Crystal record: Pb4S3Se (R3m)

Pb4S3Se was derived from Cd4S3Se (R3m) by replacing Cd by Pb.

r2SCAN: meta-GGA DFT, gave the structure
HSE06: hybrid DFT, at the r2SCAN geometry
PBEsol: plane-wave DFT, relaxed for itself
PET-OMAD-S: machine-learned potential, relaxed for itself

Computing times, on virtual CPUs of a shared AMD EPYC server
Method | k-points | One run
r2SCAN | 7×7×7 | 89 s on 1 CPU
PBEsol | 7×7×7 | 48 s on 1 CPU
HSE06 | 4×4×4 | 59 s on 2 CPUs
PET-OMAD-S | n/a | under 1 s on 1 CPU
One run is the wall time to compute the 8-atom cell from scratch, at fixed geometry with those k-points, plus any analysis of its bands, orbitals and charges, which differs between methods.

The cell's proportions changed by 58% as it relaxed. A machine-learned potential finds that this structure, once disturbed, distorts and gains at least 121 meV per atom. Spin-orbit coupling is left out of the properties listed below, though the crystal holds Pb. The formation energy's elemental references include the S8 molecule.

Trigonal, R3m (No. 160, hexagonal axes), with a = 5.078 Å, c = 31.953 Å
S 3a (0, 0, 0.0718), 3a (0, 0, 0.5696), 3a (0, 0, 0.8214)
Se 3a (0, 0, 0.3227)
Pb 3a (0, 0, 0.9869), 3a (0, 0, 0.2339), 3a (0, 0, 0.4853), 3a (0, 0, 0.7368)

Property | Method and value
Band gap (eV) | r2SCAN gives 1.60, HSE06 gives 1.87, PBEsol gives 1.06
Formation energy (eV/atom) | r2SCAN gives −0.564, PBEsol gives −0.418, PET-OMAD-S gives −0.398
Volume per atom (Å³) | r2SCAN gives 29.73, PBEsol gives 28.12, PET-OMAD-S gives 27.31
Mean static permittivity | PBEsol gives 19.9
Harmonic-mean electron mass (m_e) | r2SCAN gives 0.646, PBEsol gives 0.598
Harmonic-mean hole mass (m_e) | r2SCAN gives 0.77, PBEsol gives 0.58
Mean electronic permittivity | PBEsol gives 10.73

In r2SCAN the gap is indirect; the valence edge is mainly Se p and S p; the conduction edge is mainly Pb p.

The polar vibrations of monochalcogenides of Ge, Sn or Pb are sensitive to the pseudopotential, the basis and, with a narrow gap or none, the k-mesh. Under one functional, two programs can differ on them by tens of cm⁻¹, and even on whether the cell is stable, so a difference between methods needn't come from the functional. At 0 K, PBEsol finds almost no stiffness against one strain.